Cubic MnRhPtSn from first principles

This crystal was built from MnCoPtAl (F-43m) by replacing Co by Rh, then replacing Al by Sn.

How was it computed?
r2SCAN: meta-GGA DFT (our DFT code), gave the structure
HSE06: hybrid DFT (our DFT code), relaxed for itself
PBEsol: plane-wave DFT (our DFT code), relaxed for itself

Computing times, on virtual CPUs of a shared Intel Xeon server
Method | k-points | One run
r2SCAN (our DFT code) | 10×10×10 | 93 s on 1 CPU
r2SCAN (VASP) | 10×10×10 | not given
PBEsol (our DFT code) | 10×10×10 | 56 s on 1 CPU
rSCAN (VASP) | 10×10×10 | not given
r2SCAN-L (VASP) | 10×10×10 | not given
HSE06 (our DFT code) | 8×8×8 | 72 s on 6 CPUs
PBEsol+DMFT (w2dynamics) | 16×16×16 | not given
One run is the wall time to compute the 4-atom cell from scratch, at fixed geometry with those k-points, plus any analysis of its bands, orbitals and charges, which differs between methods. DMFT's k-points and times are for primitive cells, which can have fewer atoms, and one run covers its bands and all the iterations of its loop.

A machine-learned potential finds that this structure, once disturbed, distorts and gains at least 57 meV per atom. The formation energy's elemental references include antiferromagnetic fcc Mn. HSE06 tends to make a metal's bands too wide and its moments too large, so a GGA is often nearer to measurement. The density of states is a broadened average over interpolated bands, and can be 20% or more from the value at the Fermi level itself. Bulk MnRhPtSn was computed with parallel spins. At its relaxed geometry under PBEsol, the lower of two antiparallel starts ends about 20 meV per magnetic atom higher, and no other order was tried.

Where are the atoms?
The crystal is cubic, F-43m (No. 216), with a = 6.335 Å. Its sites are Sn 4b (0, 0, 1/2); Mn 4a (0, 0, 0); Rh 4c (1/4, 1/4, 1/4); Pt 4d (1/4, 1/4, 3/4).

What does the calculation predict?
Formation energy (eV/atom): r2SCAN gives −0.523, HSE06 gives −0.698, PBEsol gives −0.327
Spin moment per atom (μB): r2SCAN gives 1.17, HSE06 gives 1.31, PBEsol gives 1.08
Volume per atom (Å³): r2SCAN gives 15.89, HSE06 gives 16.00, PBEsol gives 15.50
Density of states at E_F (states/eV per atom): r2SCAN gives 0.69, HSE06 gives 0.51, PBEsol gives 0.74
Highest phonon at Γ (cm⁻¹): r2SCAN gives 195, HSE06 gives 203, PBEsol gives 194

It has no band gap in r2SCAN. It has none in HSE06 either. Dynamical mean-field theory (PBEsol+DMFT in w2dynamics; U = 6 eV and J = 0.76 eV on Mn d; U = 4.5 eV and J = 0.67 eV on Rh d) describes the paramagnet at 600 K. Such results depend on U and J. The paramagnet is a bad metal, in which d electrons of Mn scatter too strongly to form quasiparticles, so it has no mass enhancement. It has unscreened d moments of up to 3.9 μB.

What is known of its stability?
At 0 K, r2SCAN finds no imaginary vibration at the zone centre, though PBEsol finds it unstable against strain.